Relaxed structures: Ti2Pd

In Ti2Pd, one Pd atom in 9 was replaced by Mn, Fe or Sb. All runs used one cell of 27 atoms, in which the atoms and the lattice relaxed.

Mn substituting for Pd in Ti2Pd (I4/mmm), 1 in 9, relaxed in r2SCAN:
{"group": "I4/mmm", "cell": {"a": 9.252, "c": 9.927}, "sites": [["Mn", "2a", 0, 0, 0], ["Pd", "8h", 0.1659, 0.1659, 0.5], ["Pd", "8i", 0, 0.3372, 0], ["Ti", "4e", 0, 0, 0.3336], ["Ti", "16m", 0.163, 0.163, 0.1596], ["Ti", "16n", 0, 0.3322, 0.3347]]}

Mn substituting for Pd in Ti2Pd (I4/mmm), 1 in 9, relaxed in PBEsol:
{"group": "I4/mmm", "cell": {"a": 9.212, "c": 9.764}, "sites": [["Mn", "2a", 0, 0, 0], ["Pd", "8h", 0.1667, 0.1667, 0.5], ["Pd", "8i", 0, 0.3364, 0], ["Ti", "4e", 0, 0, 0.3341], ["Ti", "16m", 0.1629, 0.1629, 0.16], ["Ti", "16n", 0, 0.3323, 0.3346]]}

Mn substituting for Pd in Ti2Pd (I4/mmm), 1 in 9, relaxed in r2SCAN+rVV10:
{"group": "I4/mmm", "cell": {"a": 9.227, "c": 9.887}, "sites": [["Mn", "2a", 0, 0, 0], ["Pd", "8h", 0.166, 0.166, 0.5], ["Pd", "8i", 0, 0.3372, 0], ["Ti", "4e", 0, 0, 0.3338], ["Ti", "16m", 0.1631, 0.1631, 0.1597], ["Ti", "16n", 0, 0.3322, 0.3348]]}

Mn substituting for Pd in Ti2Pd (I4/mmm), 1 in 9, relaxed in HSE06:
{"group": "I4/mmm", "cell": {"a": 9.164, "c": 10.082}, "sites": [["Mn", "2a", 0, 0, 0], ["Pd", "8h", 0.1652, 0.1652, 0.5], ["Pd", "8i", 0, 0.3383, 0], ["Ti", "4e", 0, 0, 0.3324], ["Ti", "16m", 0.1632, 0.1632, 0.1603], ["Ti", "16n", 0, 0.332, 0.334]]}

Fe substituting for Pd in Ti2Pd (I4/mmm), 1 in 9, relaxed in r2SCAN:
{"group": "I4/mmm", "cell": {"a": 9.256, "c": 9.906}, "sites": [["Fe", "2a", 0, 0, 0], ["Pd", "8h", 0.1662, 0.1662, 0.5], ["Pd", "8i", 0, 0.335, 0], ["Ti", "4e", 0, 0, 0.3338], ["Ti", "16m", 0.1631, 0.1631, 0.16], ["Ti", "16n", 0, 0.3325, 0.3349]]}

Fe substituting for Pd in Ti2Pd (I4/mmm), 1 in 9, relaxed in PBEsol:
{"group": "I4/mmm", "cell": {"a": 9.221, "c": 9.74}, "sites": [["Fe", "2a", 0, 0, 0], ["Pd", "8h", 0.167, 0.167, 0.5], ["Pd", "8i", 0, 0.3343, 0], ["Ti", "4e", 0, 0, 0.3346], ["Ti", "16m", 0.163, 0.163, 0.1605], ["Ti", "16n", 0, 0.3326, 0.3348]]}

Fe substituting for Pd in Ti2Pd (I4/mmm), 1 in 9, relaxed in r2SCAN+rVV10:
{"group": "I4/mmm", "cell": {"a": 9.232, "c": 9.867}, "sites": [["Fe", "2a", 0, 0, 0], ["Pd", "8h", 0.1662, 0.1662, 0.5], ["Pd", "8i", 0, 0.335, 0], ["Ti", "4e", 0, 0, 0.334], ["Ti", "16m", 0.1632, 0.1632, 0.16], ["Ti", "16n", 0, 0.3325, 0.3349]]}

Fe substituting for Pd in Ti2Pd (I4/mmm), 1 in 9, relaxed in HSE06:
{"group": "I4/mmm", "cell": {"a": 9.137, "c": 10.133}, "sites": [["Fe", "2a", 0, 0, 0], ["Pd", "8h", 0.165, 0.165, 0.5], ["Pd", "8i", 0, 0.3365, 0], ["Ti", "4e", 0, 0, 0.3318], ["Ti", "16m", 0.1638, 0.1638, 0.1605], ["Ti", "16n", 0, 0.3321, 0.334]]}

Sb substituting for Pd in Ti2Pd (I4/mmm), 1 in 9, relaxed in r2SCAN:
{"group": "I4/mmm", "cell": {"a": 9.423, "c": 9.87}, "sites": [["Pd", "8h", 0.1605, 0.1605, 0.5], ["Pd", "8i", 0, 0.3443, 0], ["Sb", "2a", 0, 0, 0], ["Ti", "4e", 0, 0, 0.3277], ["Ti", "16m", 0.1717, 0.1717, 0.1621], ["Ti", "16n", 0, 0.332, 0.3342]]}

Sb substituting for Pd in Ti2Pd (I4/mmm), 1 in 9, relaxed in PBEsol:
{"group": "I4/mmm", "cell": {"a": 9.404, "c": 9.662}, "sites": [["Pd", "8h", 0.1589, 0.1589, 0.5], ["Pd", "8i", 0, 0.347, 0], ["Sb", "2a", 0, 0, 0], ["Ti", "4e", 0, 0, 0.3244], ["Ti", "16m", 0.1723, 0.1723, 0.1604], ["Ti", "16n", 0, 0.3312, 0.3333]]}

Sb substituting for Pd in Ti2Pd (I4/mmm), 1 in 9, relaxed in r2SCAN+rVV10:
{"group": "I4/mmm", "cell": {"a": 9.403, "c": 9.821}, "sites": [["Pd", "8h", 0.1603, 0.1603, 0.5], ["Pd", "8i", 0, 0.3445, 0], ["Sb", "2a", 0, 0, 0], ["Ti", "4e", 0, 0, 0.3272], ["Ti", "16m", 0.1718, 0.1718, 0.1618], ["Ti", "16n", 0, 0.3318, 0.3341]]}

Sb substituting for Pd in Ti2Pd (I4/mmm), 1 in 9, relaxed in HSE06:
{"group": "I4/mmm", "cell": {"a": 9.253, "c": 10.208}, "sites": [["Pd", "8h", 0.1642, 0.1642, 0.5], ["Pd", "8i", 0, 0.336, 0], ["Sb", "2a", 0, 0, 0], ["Ti", "4e", 0, 0, 0.3345], ["Ti", "16m", 0.1701, 0.1701, 0.1672], ["Ti", "16n", 0, 0.3336, 0.3353]]}
